Relaxed structures: LaCu2O4

One point defect at a time was put into LaCu2O4: O vacancy; Cu vacancy; He interstitial. The perfect cell has 28 atoms. Its lattice was held, and the atoms relaxed.

A neutral He interstitial in LaCu2O4 (I41/a), 28-atom cell, spin-polarized, relaxed in r2SCAN:
29
Lattice="-4.1272 0 4.1835 4.1835 0 4.1272 0 9.7372 0" pbc="T T T"
La -1.011 3.707 1.038
O 0.674 9.019 1.638
He -0.779 1.471 1.929
Cu 2.095 4.894 2.066
Cu 0.007 7.327 2.084
O -0.647 5.639 2.533
O 2.602 3.186 2.804
O -1.552 8.009 2.829
La -3.091 6.091 3.14
La 1.116 1.211 3.151
O -0.443 3.168 3.419
O 2.79 5.645 3.69
O -1.405 0.729 3.787
Cu -1.991 2.457 4.144
Cu -4.079 0.018 4.172
Cu 0.043 4.873 4.153
Cu 2.109 7.312 4.157
O -2.675 4.138 4.609
O 1.417 8.969 4.627
O -3.515 1.773 4.782
O 0.559 6.58 4.87
La -1.014 8.528 5.218
O 1.47 1.689 5.509
O -2.57 6.607 5.543
O 0.714 4.111 5.779
Cu -0.002 2.452 6.247
Cu 2.002 9.69 6.294
O -0.662 0.773 6.724
O -0.467 8.041 7.622

A neutral He interstitial in LaCu2O4 (I41/a), 28-atom cell, spin-polarized, relaxed in PBEsol:
29
Lattice="-4.1013 0 4.1572 4.1572 0 4.1013 0 9.7073 0" pbc="T T T"
La -1.005 3.696 1.024
O 0.691 9.01 1.602
He -0.768 1.574 1.968
Cu 0.009 7.302 2.07
O -0.663 5.6 2.549
O 2.558 3.181 2.777
O -1.569 7.995 2.806
La 1.107 1.2 3.132
La -3.069 6.076 3.12
O -0.417 3.181 3.421
O 2.797 5.606 3.641
O -1.378 0.703 3.74
Cu -4.058 0.016 4.141
Cu -1.976 2.447 4.119
Cu 0.041 4.86 4.136
Cu 2.097 7.284 4.129
O -2.691 4.129 4.606
O 1.386 8.951 4.617
O -3.523 1.749 4.724
O 0.527 6.543 4.835
La -1.009 8.49 5.184
O 1.483 1.662 5.47
O -2.526 6.565 5.508
O 0.736 4.113 5.719
Cu -0.003 2.44 6.203
Cu -2.02 4.872 6.209
Cu 1.999 9.665 6.246
O -0.677 0.744 6.695
O -0.435 8.024 7.579
